Ca2N2Br (C2/c)

This crystal was built from Sr2N2I (C2/c) by replacing Sr by Ca, then replacing I by Br.

How was it computed?
VASP relaxed the cell in r2SCAN, with PBE PAW potentials (N, Ca_sv, Br), a 520 eV cutoff, Gaussian smearing of 0.1 eV. That geometry also served for the hybrid HSE06 (VASP). A copy was also relaxed with PBEsol (VASP) and the machine-learned potential PET-MAD-S 1.6.

Computing times, on virtual CPUs of a shared Intel Xeon server
Method | k-points | One run
r2SCAN (VASP) | 7×5×7 | not given
r2SCAN (GPAW) | 7×5×7 | 39 min on 8 CPUs
PBEsol (VASP) | 7×5×7 | not given
mBEEF (VASP) | 7×5×7 | not given
HSE06 (VASP) | 8×6×8 | not given
PET-MAD-S 1.6 | n/a | under 1 s on 1 CPU
One run is the wall time to compute the 10-atom cell from scratch, at fixed geometry with those k-points, plus any analysis of its bands, orbitals and charges, which differs between methods. HSE06 (VASP) takes its exact exchange from every second k-point along each axis.

The formation energy's elemental references include the Br2 molecule. HSE06 tends to make a metal's bands too wide and its moments too large, so a GGA is often nearer to measurement. The density of states is a broadened average over interpolated bands, and can be 20% or more from the value at the Fermi level itself.

Where are the atoms?
Monoclinic, C2/c (No. 15), with a = 14.393 Å, b = 3.963 Å, c = 6.507 Å, β = 102.5°
N 8f (0.2220, 0.633, 0.027)
Ca 8f (0.1554, 0.197, 0.160)
Br 4e (0, 0.746, 1/4)

What does the calculation predict?
Formation energy (eV/atom): r2SCAN gives −1.324, PBEsol gives −1.257, PET-MAD-S 1.6 gives −1.312
Volume per atom (Å³): r2SCAN gives 18.12, PBEsol gives 17.55, PET-MAD-S 1.6 gives 18.18
Bulk modulus (GPa): PET-MAD-S 1.6 gives 47
Density of states at E_F (states/eV per atom): r2SCAN gives 0.35, HSE06 gives 0.13, PBEsol gives 0.40

It has no band gap in r2SCAN, and the states at the Fermi level are mainly N p and Ca d. It has none in HSE06 either.

What is known of its stability?
At 0 K, PET-MAD-S 1.6 finds no imaginary vibration in a supercell of 40 atoms.